Tetragonal Fe2Ni from first principles

The starting structure is that of Fe (Im-3m), with 1/3 of the Fe replaced by Ni in one ordered arrangement.

Method
The geometry is from PBE (VASP, 450 eV cutoff) under symmetry constraints. Single-point runs followed with r2SCAN (our DFT code). Values from the machine-learned potential PET-OMat-S and PBEsol (our DFT code) follow a separate relaxation.

Computing times, on virtual CPUs of a shared Intel Xeon (Granite Rapids) server
Method | k-points | One run
PBE (VASP) | 15×15×15 | not given
PBEsol (our DFT code) | 15×15×15 | 53 s on 2 CPUs
r2SCAN (our DFT code) | 15×15×15 | 1.9 min on 2 CPUs
PET-OMat-S | n/a | under 1 s on 1 CPU
One run is the wall time to compute the 3-atom cell from scratch, at fixed geometry with those k-points, plus any analysis of its bands, orbitals and charges, which differs between methods.

The density of states is a broadened average over interpolated bands, and can be 20% or more from the value at the Fermi level itself. The Fermi velocity is from interpolated bands, which at times puts it 10 to 20% too low. Bulk Fe2Ni was computed with parallel spins. At its relaxed geometry under PBE, the lower of two antiparallel starts ends about 35 meV per magnetic atom higher, and no other order was tried.

Properties
Formation energy (eV/atom): PBE gives −0.012, PET-OMat-S gives −0.017, PBEsol gives 0.000
Spin moment per atom (μB): PBE gives 1.88, r2SCAN gives 2.08, PBEsol gives 1.77
Volume per atom (Å³): PBE gives 11.44, PET-OMat-S gives 11.40, PBEsol gives 10.85
Density of states at E_F (states/eV per atom): PBE gives 0.80, r2SCAN gives 0.69, PBEsol gives 0.81
Mean Fermi velocity (10⁵ m/s): PBE gives 3.6, r2SCAN gives 4.3, PBEsol gives 3.6

It has no band gap in PBE, and the states at the Fermi level are mainly Fe d and Ni d.

Stability
At 0 K, PET-OMat-S finds almost no stiffness against one strain.

Structure
data_Fe2Ni
_symmetry_space_group_name_H-M 'I4/mmm'
_symmetry_Int_Tables_number 139
_cell_length_a 2.487
_cell_length_b 2.487
_cell_length_c 11.091
_cell_angle_alpha 90
_cell_angle_beta 90
_cell_angle_gamma 90
loop_
_atom_site_label
_atom_site_fract_x
_atom_site_fract_y
_atom_site_fract_z
Fe1 0 0 0.3372
Ni1 0 0 0